Crystal record: YTl2BiSeS3 (Pm)

This crystal was built from YTl2BiS4 (P2/m) by replacing 25% of the S by Se in an ordered pattern.

Method
We optimised the atoms and lattice with plane-wave r2SCAN in our DFT code, keeping the symmetry. We then ran G0W0@PBEsol (VASP) on the result. For comparison we relaxed it with PBEsol (our DFT code).

Computing times, on virtual CPUs of a shared AMD EPYC server
Method | k-points | One run
r2SCAN (our DFT code) | 4×6×3 | 77 s on 1 CPU
PBEsol (our DFT code) | 4×6×3 | 37 s on 1 CPU
HSE06 (VASP) | 2×3×2 | not given
G0W0@PBEsol (VASP) | 2×4×2 | not given
evGW0@r2SCAN (VASP) | 2×4×2 | not given
One run is the wall time to compute the 8-atom cell from scratch, at fixed geometry with those k-points, plus any analysis of its bands, orbitals and charges, which differs between methods.

The G0W0@PBEsol gap is rough, as its basis and k-mesh aren't fully converged. Spin-orbit coupling is left out of the properties listed below, though the crystal holds Bi and Tl. The formation energy's elemental references include the S8 molecule.

Structure
Monoclinic, Pm (No. 6), with a = 7.136 Å, b = 4.106 Å, c = 7.882 Å, β = 107.3°
Se 1a (0.233, 0, 0.714)
S 1a (0.776, 0, 0.300), 1b (0.253, 1/2, 0.291), 1b (0.738, 1/2, 0.695)
Y 1b (0.994, 1/2, 0.493)
Tl 1a (0.997, 0, 0.007), 1b (0.508, 1/2, 0.004)
Bi 1a (0.501, 0, 0.497)

Properties
Property | r2SCAN | G0W0@PBEsol | PBEsol
Band gap (eV) | 1.05 | 1.28 | 0.51
Formation energy (eV/atom) | −1.111 | n/a | −0.950
Volume per atom (Å³) | 27.55 | n/a | 26.36
Mean static permittivity | 53.0 | n/a | n/a

In r2SCAN the gap is indirect; the valence edge is mainly S p, Se p and Tl s; the conduction edge is mainly Tl p and Bi p. The self-consistent evGW0@r2SCAN in the program VASP gives a band gap of 1.29 eV.

Stability
At 0 K, r2SCAN finds no imaginary vibration at the zone centre. Its r2SCAN energy of mixing from YTl2BiS4 and YTl2BiSe4 in the P2/m structure is +7 meV/atom.